Relaxed structures: Ti3In

In Ti3In, every In atom was replaced by Al or Ga. Each began in the structure of Ti3In, and the atoms and the lattice relaxed within its symmetry.

Ti3In (Pm-3m), relaxed in LDA (GPAW):
{"group": "Pm-3m", "cell": {"a": 4.056}, "sites": [["In", "1a", 0, 0, 0], ["Ti", "3c", 0, 0.5, 0.5]]}

Ti3In (Pm-3m), relaxed in r2SCAN-L (VASP):
{"group": "Pm-3m", "cell": {"a": 4.157}, "sites": [["In", "1a", 0, 0, 0], ["Ti", "3c", 0, 0.5, 0.5]]}

Ti3In (Pm-3m), relaxed in revTPSS (VASP):
{"group": "Pm-3m", "cell": {"a": 4.111}, "sites": [["In", "1a", 0, 0, 0], ["Ti", "3c", 0, 0.5, 0.5]]}

Ti3In (Pm-3m), relaxed in HISS (our DFT code):
{"group": "Pm-3m", "cell": {"a": 4.147}, "sites": [["In", "1a", 0, 0, 0], ["Ti", "3c", 0, 0.5, 0.5]]}

Ti3Al (Pm-3m), relaxed in r2SCAN-L (VASP):
{"group": "Pm-3m", "cell": {"a": 4.036}, "sites": [["Al", "1a", 0, 0, 0], ["Ti", "3c", 0, 0.5, 0.5]]}

Ti3Al (Pm-3m), relaxed in revTPSS (VASP):
{"group": "Pm-3m", "cell": {"a": 4.006}, "sites": [["Al", "1a", 0, 0, 0], ["Ti", "3c", 0, 0.5, 0.5]]}

Ti3Al (Pm-3m), relaxed in HSE06 (our DFT code):
{"group": "Pm-3m", "cell": {"a": 4.037}, "sites": [["Al", "1a", 0, 0, 0], ["Ti", "3c", 0, 0.5, 0.5]]}

Ti3Al (Pm-3m), relaxed in HISS (our DFT code):
{"group": "Pm-3m", "cell": {"a": 4.033}, "sites": [["Al", "1a", 0, 0, 0], ["Ti", "3c", 0, 0.5, 0.5]]}

Ti3Ga (Pm-3m), relaxed in LDA (GPAW):
{"group": "Pm-3m", "cell": {"a": 3.921}, "sites": [["Ga", "1a", 0, 0, 0], ["Ti", "3c", 0, 0.5, 0.5]]}

Ti3Ga (Pm-3m), relaxed in r2SCAN-L (VASP):
{"group": "Pm-3m", "cell": {"a": 4.006}, "sites": [["Ga", "1a", 0, 0, 0], ["Ti", "3c", 0, 0.5, 0.5]]}

Ti3Ga (Pm-3m), relaxed in revTPSS (VASP):
{"group": "Pm-3m", "cell": {"a": 3.967}, "sites": [["Ga", "1a", 0, 0, 0], ["Ti", "3c", 0, 0.5, 0.5]]}

Ti3Ga (Pm-3m), relaxed in HSE06 (our DFT code):
{"group": "Pm-3m", "cell": {"a": 4.01}, "sites": [["Ga", "1a", 0, 0, 0], ["Ti", "3c", 0, 0.5, 0.5]]}

Ti3Ga (Pm-3m), relaxed in HISS (our DFT code):
{"group": "Pm-3m", "cell": {"a": 4.004}, "sites": [["Ga", "1a", 0, 0, 0], ["Ti", "3c", 0, 0.5, 0.5]]}

Ti3Al (Pm-3m), held on the lattice of Ti3In, relaxed in r2SCAN (our DFT code):
{"group": "Pm-3m", "cell": {"a": 4.154}, "sites": [["Al", "1a", 0, 0, 0], ["Ti", "3c", 0, 0.5, 0.5]]}

Ti3Al (Pm-3m), held on the lattice of Ti3In, relaxed in PBEsol (our DFT code):
{"group": "Pm-3m", "cell": {"a": 4.11}, "sites": [["Al", "1a", 0, 0, 0], ["Ti", "3c", 0, 0.5, 0.5]]}

Ti3Al (Pm-3m), held on the lattice of Ti3In, relaxed in LDA (GPAW):
{"group": "Pm-3m", "cell": {"a": 4.056}, "sites": [["Al", "1a", 0, 0, 0], ["Ti", "3c", 0, 0.5, 0.5]]}

Ti3Al (Pm-3m), held on the lattice of Ti3In, relaxed in r2SCAN-L (VASP):
{"group": "Pm-3m", "cell": {"a": 4.157}, "sites": [["Al", "1a", 0, 0, 0], ["Ti", "3c", 0, 0.5, 0.5]]}

Ti3Al (Pm-3m), held on the lattice of Ti3In, relaxed in revTPSS (VASP):
{"group": "Pm-3m", "cell": {"a": 4.111}, "sites": [["Al", "1a", 0, 0, 0], ["Ti", "3c", 0, 0.5, 0.5]]}

Ti3Al (Pm-3m), held on the lattice of Ti3In, relaxed in HSE06 (our DFT code):
{"group": "Pm-3m", "cell": {"a": 4.149}, "sites": [["Al", "1a", 0, 0, 0], ["Ti", "3c", 0, 0.5, 0.5]]}

Ti3Al (Pm-3m), held on the lattice of Ti3In, relaxed in HISS (our DFT code):
{"group": "Pm-3m", "cell": {"a": 4.147}, "sites": [["Al", "1a", 0, 0, 0], ["Ti", "3c", 0, 0.5, 0.5]]}
